PtPdSe3S (C2/m)

This crystal was derived from PtPdS4 (C2/m) by replacing 75% of the S by Se in an ordered pattern, then rearranging the Se and S atoms into a pattern of space group P-1.

r2SCAN+D3(BJ): meta-GGA DFT (VASP), gave the structure
rev-vdW-DF2: plane-wave DFT (VASP), relaxed for itself

Computing times, on virtual CPUs of a shared Intel Xeon server
Method | k-points | One run
r2SCAN+D3(BJ) (VASP) | 6×5×5 | not given
r2SCAN+D3(BJ) (GPAW) | 6×5×5 | 11 min on 8 CPUs
rev-vdW-DF2 (VASP) | 6×5×5 | not given
HSE06+D3(BJ) (VASP) | 3×3×3 | not given
PBEsol+DMFT (w2dynamics) | 8×6×6 | not given
One run is the wall time to compute the 12-atom cell from scratch, at fixed geometry with those k-points, plus any analysis of its bands, orbitals and charges, which differs between methods. DMFT's k-points and times are for primitive cells, which can have fewer atoms, and one run covers its bands and all the iterations of its loop.

The cell's proportions changed by 54% as it relaxed. The formation energy's elemental references include the S8 molecule. The density of states is a broadened average over interpolated bands, and can be 20% or more from the value at the Fermi level itself.

Formation energy (eV/atom): r2SCAN+D3(BJ) gives −0.387, rev-vdW-DF2 gives −0.354
Volume per atom (Å³): r2SCAN+D3(BJ) gives 19.56, rev-vdW-DF2 gives 19.64
Density of states within 0.4 eV of E_F (states/eV per atom): r2SCAN+D3(BJ) gives 0.29, rev-vdW-DF2 gives 0.34

It has no band gap in r2SCAN+D3(BJ), and the states at the Fermi level are mainly Se p and Pd d. Dynamical mean-field theory (PBEsol+DMFT in w2dynamics; U = 5.1 eV and J = 0.7 eV on Pd d; a static U of 3 eV on S p and 3 eV on Se p) describes the paramagnet at 600 K. Such results depend on U and J, and some true Mott insulators stay metals. The paramagnet is a Fermi liquid. It has a mass enhancement of 1.0 and no large unscreened d moment.

data_PtPdSe3S
_symmetry_space_group_name_H-M 'C2/m'
_symmetry_Int_Tables_number 12
_cell_length_a 12.86
_cell_length_b 7.382
_cell_length_c 4.946
_cell_angle_alpha 90
_cell_angle_beta 90.69
_cell_angle_gamma 90
loop_
_atom_site_label
_atom_site_fract_x
_atom_site_fract_y
_atom_site_fract_z
Se1 0.4212 0.2512 0.2738
Se2 0.1665 0 0.2635
S1 0.6661 0 0.2195
Pd1 0.25 0.25 0
Pt1 0 0 0
Pt2 0 0.5 0